Computed properties of VNi3 (Pmmn)

This crystal was derived from TaNi3 (Pmmn) by replacing Ta by V.

How was it computed?
Structure relaxed by r2SCAN in the program VASP. Relaxed separately: PBEsol (VASP) and the machine-learned potential PET-OMat-S.

Computing times, on virtual CPUs of a shared Intel Xeon server
Method | k-points | One run
r2SCAN (VASP) | 9×7×8 | not given
r2SCAN (GPAW) | 9×7×8 | 4.4 min on 8 CPUs
PBEsol (VASP) | 9×7×8 | not given
TM (VASP) | 9×7×8 | not given
LAK (VASP) | 9×7×8 | not given
PET-OMat-S | n/a | under 1 s on 1 CPU
One run is the wall time to compute the 8-atom cell from scratch, at fixed geometry with those k-points, plus any analysis of its bands, orbitals and charges, which differs between methods.

The properties listed below are for a state with no moment on Ni. The density of states is a broadened average over interpolated bands, and can be 20% or more from the value at the Fermi level itself.

Where are the atoms?
Orthorhombic, Pmmn (No. 59, origin choice 1), with a = 4.071 Å, b = 4.925 Å, c = 4.343 Å
Ni 2b (1/2, 0, 0.168), 4e (0, 0.249, 0.337)
V 2a (0, 0, 0.845)

What does the calculation predict?
Property | Method and value
Formation energy (eV/atom) | r2SCAN gives −0.219, PBEsol gives −0.265, PET-OMat-S gives −0.247
Volume per atom (Å³) | r2SCAN gives 10.89, PBEsol gives 10.77, PET-OMat-S gives 11.16
Bulk modulus (GPa) | PET-OMat-S gives 204
Density of states within 0.4 eV of E_F (states/eV per atom) | r2SCAN gives 0.82, PBEsol gives 0.87

It has no band gap in r2SCAN, and the states at the Fermi level are mainly Ni d and V d.

What has been measured?
A sample of this composition has been made, with a cell that fits I4/mmm (quoted by Knowles et al., 2018).

What is known of its stability?
At 0 K, PET-OMat-S finds no imaginary vibration in a supercell of 64 atoms.